Relaxed structures: SnGeS2Se2

In a sheet of SnGeS2Se2, every Ge atom was replaced by Si, Ti or Hf. Each began in the structure of SnGeS2Se2, and the atoms and the in-plane lattice relaxed within its symmetry.

A sheet of SnSiS2Se2, relaxed in r2SCAN (VASP):
6
Lattice="6.2321 0 0 0 3.5697 0 0 0 15.9336" pbc="T T F"
Se 2.97 0 6.504
Se 0.107 1.785 6.536
Si 1.027 0 8.024
Sn 4.16 1.785 8.048
S 5.382 0 9.43
S 1.935 1.785 9.36

A sheet of SnHfS2Se2, relaxed in r2SCAN (VASP):
6
Lattice="6.5404 0 0 0 3.718 0 0 0 16.1158" pbc="T T F"
Se 3.197 0 6.532
Se 0.117 1.859 6.56
Sn 4.411 1.859 7.989
Hf 1.07 0 8.29
S 5.385 0 9.52
S 2.171 1.859 9.563

A sheet of SnTiS2Se2, held on the lattice of SnGeS2Se2, relaxed in r2SCAN (VASP):
6
Lattice="6.3071 0 0 0 3.6361 0 0 0 16.0513" pbc="T T F"
Se 3.011 0 6.498
Se 0.153 1.818 6.562
Sn 4.236 1.818 7.982
Ti 1.037 0 8.25
S 5.275 0 9.491
S 2.055 1.818 9.483

A sheet of SnTiS2Se2, held on the lattice of SnGeS2Se2, relaxed in PBEsol (VASP):
6
Lattice="6.2541 0 0 0 3.609 0 0 0 16.0513" pbc="T T F"
Se 2.861 0 6.463
Se 0.193 1.804 6.57
Sn 4.193 1.804 7.932
Ti 1.052 0 8.325
S 5.256 0 9.464
S 2.079 1.804 9.512
